Trigonal BaLa2Fe from first principles

BaLa2Fe was built from BaLa2Co (R-3m) by replacing Co by Fe.

How was it computed?
The DFT code relaxed the cell in PBEsol, with the DFT code's soft PAW datasets, plane waves to 420 eV, Gaussian smearing of 0.1 eV. A copy was also relaxed with the machine-learned potential PET-OMat-S and r2SCAN.

Computing times, on virtual CPUs of a shared AMD EPYC server
Method | k-points | One run
PBEsol | 11×11×11 | 60 s on 1 CPU
r2SCAN | 11×11×11 | 52 s on 1 CPU
PET-OMat-S | n/a | under 1 s on 1 CPU
PBEsol+DMFT (w2dynamics) | 10×10×10 | not given
One run is the wall time to compute the 4-atom cell from scratch, at fixed geometry with those k-points, plus any analysis of its bands, orbitals and charges, which differs between methods. DMFT's k-points and times are for primitive cells, which can have fewer atoms, and one run covers its bands and all the iterations of its loop.

A machine-learned potential finds that this structure, once disturbed, distorts and gains at least 17 meV per atom. The properties listed below are for a state with no moment on Fe. The density of states is a broadened average over interpolated bands, and can be 20% or more from the value at the Fermi level itself.

What does the calculation predict?
Property | Method and value
Formation energy (eV/atom) | PBEsol gives 0.169, PET-OMat-S gives 0.166, r2SCAN gives 0.361
Volume per atom (Å³) | PBEsol gives 33.97, PET-OMat-S gives 36.78, r2SCAN gives 36.95
Bulk modulus (GPa) | PBEsol gives 20, PET-OMat-S gives 18
Density of states at E_F (states/eV per atom) | PBEsol gives 0.97, r2SCAN gives 0.91
Shear modulus (GPa) | PBEsol gives 8, PET-OMat-S gives 7
Debye temperature from elasticity (K) | PBEsol gives 122, PET-OMat-S gives 118
Highest phonon at Γ (cm⁻¹) | PBEsol gives 124, PET-OMat-S gives 118, r2SCAN gives 114

It has no band gap in PBEsol. Dynamical mean-field theory (PBEsol+DMFT in w2dynamics; U = 6.6 eV and J = 0.82 eV on Fe d; no 4f states) describes the paramagnet at 600 K. Such results depend on U and J. The paramagnet is a Fermi liquid. It has a mass enhancement of 1.2 and no large unscreened d moment.

What is known of its stability?
At 0 K, PBEsol finds it unstable, with imaginary vibration at the zone centre (down to 80i cm⁻¹). In PBEsol it is unstable against its elements.

Where are the atoms?
The crystal is trigonal (R-3m). Its primitive cell in extended XYZ format, in Å:
4
Lattice="-4.0144 0 0 2.0072 -3.4766 0 2.0072 1.1589 9.7349" pbc="T T T"
Fe 2.007 -1.159 4.867
Ba 0 0 0
La 0 0 6.287
La 0 -2.318 3.448